ZnTiGeO5 (C2/c)

ZnTiGeO5 was modelled from CaTiGeO5 (C2/c) by replacing Ca by Zn.

We optimised the atoms and lattice with plane-wave HSE06 in VASP, keeping the symmetry. We then ran AM05+U (VASP; U = 3 eV on Ti d, U = 7.5 eV on Zn d) and local-orbital LDA+U (SIESTA; U = 3.5 eV on Ti 3d) on the result. For comparison we relaxed it with r2SCAN (VASP).

Computing times, on virtual CPUs of a shared AMD EPYC server
Method | k-points | One run
HSE06 (VASP) | 3×3×2 | not given
r2SCAN (VASP) | 5×5×4 | not given
AM05+U (VASP) | 5×5×4 | not given
LDA+U (SIESTA) | 5×5×4 | 1.7 min on 4 CPUs
One run is the wall time to compute the 16-atom cell from scratch, at fixed geometry with those k-points, plus any analysis of its bands, orbitals and charges, which differs between methods. Semilocal runs correct the energies, forces and stresses of HSE06 (VASP) for a coarse k-mesh, and a single run's time leaves them out.

The cell's proportions changed by 24% as it relaxed. A machine-learned potential finds that this structure, once disturbed, distorts and gains at least 7 meV per atom. The HSE06 k-mesh is coarse, which can put its gap about 0.05 eV off.

data_ZnTiGeO5
_symmetry_space_group_name_H-M 'C2/c'
_symmetry_Int_Tables_number 15
_cell_length_a 7.485
_cell_length_b 8.122
_cell_length_c 7.297
_cell_angle_alpha 90
_cell_angle_beta 119.29
_cell_angle_gamma 90
loop_
_atom_site_label
_atom_site_fract_x
_atom_site_fract_y
_atom_site_fract_z
O1 0 0.066 0.25
O2 0.4987 0.2637 0.0512
O3 0.3041 0.0049 0.6525
Zn1 0 0.3042 0.25
Ti1 0 0 0
Ge1 0 0.6446 0.25

Ti has 6 O at 1.90 to 1.99 Å; Zn has 5 O at 1.93 to 2.27 Å; Ge has 4 O at 1.74 to 1.76 Å.

At 0 K, the machine-learned potential MACE-MPA-0 finds it unstable, with imaginary vibration at the zone centre (down to 107i cm⁻¹).

Property | Method and value
Band gap (eV) | HSE06 gives 4.56, r2SCAN gives 3.24, AM05+U gives 3.14, LDA+U gives 2.96
Formation energy (eV/atom) | HSE06 gives −2.244, r2SCAN gives −2.329
Volume per atom (Å³) | HSE06 gives 12.09, r2SCAN gives 12.13

In HSE06 the gap is nearly direct.